Computed properties of PbGeO2 (Cm)

PbGeO2 was derived from SnGeO2 (Cm; itself made from SnO by substitution) by replacing Sn by Pb.

rev-vdW-DF2: plane-wave DFT (VASP), gave the structure
HSE06@PBE: hybrid DFT (GPAW), at the rev-vdW-DF2 geometry
rSCAN: meta-GGA DFT (GPAW), at the rev-vdW-DF2 geometry

Computing times, on virtual CPUs of a shared server
Method | k-points | One run
rev-vdW-DF2 (VASP) | 8×8×2 | not given
rSCAN (GPAW) | 8×8×2 | 11 min on 8 CPUs
HSE06@PBE (GPAW) | 5×5×1 | 2.9 min on 2 CPUs
One run is the wall time to compute the 8-atom cell from scratch, at fixed geometry with those k-points, plus any analysis of its bands, orbitals and charges, which differs between methods.

A machine-learned potential finds that this structure, once disturbed, distorts and gains at least 110 meV per atom. The relaxed crystal lies within 0.1 Å of the higher symmetry C2/m. In a test of crystals so near a higher symmetry, about one in twenty had stopped over 1 meV per atom short of its minimum. The HSE06@PBE k-mesh misses a band edge, which was reached by a step of 0.09 eV along the rev-vdW-DF2 bands. Spin-orbit coupling is left out of the properties listed below, though the crystal holds Pb. In rev-vdW-DF2, the conduction edge lies off the points of symmetry and was only roughly located, which at times puts the electron mass 10% or more off.

data_PbGeO2
_symmetry_space_group_name_H-M 'Cm'
_symmetry_Int_Tables_number 8
_cell_length_a 4.924
_cell_length_b 4.828
_cell_length_c 11.668
_cell_angle_alpha 90
_cell_angle_beta 94.11
_cell_angle_gamma 90
loop_
_atom_site_label
_atom_site_fract_x
_atom_site_fract_y
_atom_site_fract_z
O1 0.4561 0 0.0528
O2 0.4871 0 0.5429
O3 0.0457 0 0.1765
O4 0.0096 0 0.6864
Ge1 0.062 0 0.0119
Ge2 0.4398 0 0.2174
Pb1 0.9768 0 0.4921
Pb2 0.523 0 0.7371

Pb has 5 O at 2.26 to 2.55 Å.

Property | Method and value
Band gap (eV) | rev-vdW-DF2 gives 1.46, HSE06@PBE gives 2.42, rSCAN gives 1.75
Formation energy (eV/atom) | rev-vdW-DF2 gives −1.176
Volume per atom (Å³) | rev-vdW-DF2 gives 17.29
Harmonic-mean electron mass (m_e) | rev-vdW-DF2 gives 0.395

In rev-vdW-DF2 the gap is nearly direct; the valence edge is mainly O p.